Relaxed structures: BaSi2

Biaxial strain was applied to BaSi2 in the (11-20) plane. Positive strain is tensile. The atoms and the rest of the lattice relaxed, so that the only stress is the imposed one.

BaSi2 (P-3m1), -0.75% biaxial strain in the (11-20) plane, relaxed in r2SCAN+SOC:
{"group": "C2/m", "cell": {"a": 6.974, "b": 4.073, "c": 5.338, "beta": 90.0}, "sites": [["Ba", "2a", 0, 0, 0], ["Si", "4i", 0.167, 0.5, 0.5634]]}

BaSi2 (P-3m1), -1.5% biaxial strain in the (11-20) plane, relaxed in r2SCAN+SOC:
{"group": "C2/m", "cell": {"a": 6.922, "b": 4.089, "c": 5.298, "beta": 90.0}, "sites": [["Ba", "2a", 0, 0, 0], ["Si", "4i", 0.1675, 0.5, 0.562]]}

BaSi2 (P-3m1), -2.25% biaxial strain in the (11-20) plane, relaxed in r2SCAN (doubtful: two programs disagree under PBEsol):
{"group": "C2/m", "cell": {"a": 6.869, "b": 4.105, "c": 5.257, "beta": 90.0}, "sites": [["Ba", "2a", 0, 0, 0], ["Si", "4i", 0.168, 0.5, 0.5604]]}

BaSi2 (P-3m1), -2.25% biaxial strain in the (11-20) plane, relaxed in PBEsol (doubtful: two programs disagree under PBEsol):
{"group": "C2/m", "cell": {"a": 6.832, "b": 4.097, "c": 5.08, "beta": 90.0}, "sites": [["Ba", "2a", 0, 0, 0], ["Si", "4i", 0.1686, 0.5, 0.5524]]}

BaSi2 (P-3m1), -2.25% biaxial strain in the (11-20) plane, relaxed in r2SCAN+SOC:
{"group": "C2/m", "cell": {"a": 6.869, "b": 4.106, "c": 5.257, "beta": 90.0}, "sites": [["Ba", "2a", 0, 0, 0], ["Si", "4i", 0.168, 0.5, 0.5605]]}

BaSi2 (P-3m1), -2.25% biaxial strain in the (11-20) plane, other dimensions held, relaxed in r2SCAN:
{"group": "C2/m", "cell": {"a": 6.869, "b": 4.057, "c": 5.257, "beta": 90.0}, "sites": [["Ba", "2a", 0, 0, 0], ["Si", "4i", 0.1675, 0.5, 0.5601]]}

BaSi2 (P-3m1), -2.25% biaxial strain in the (11-20) plane, other dimensions held, relaxed in PBEsol:
{"group": "C2/m", "cell": {"a": 6.832, "b": 4.035, "c": 5.08, "beta": 90.0}, "sites": [["Ba", "2a", 0, 0, 0], ["Si", "4i", 0.1678, 0.5, 0.5542]]}

BaSi2 (P-3m1), -2.25% biaxial strain in the (11-20) plane, other dimensions held, relaxed in r2SCAN+SOC:
{"group": "C2/m", "cell": {"a": 6.869, "b": 4.057, "c": 5.257, "beta": 90.0}, "sites": [["Ba", "2a", 0, 0, 0], ["Si", "4i", 0.1675, 0.5, 0.5604]]}
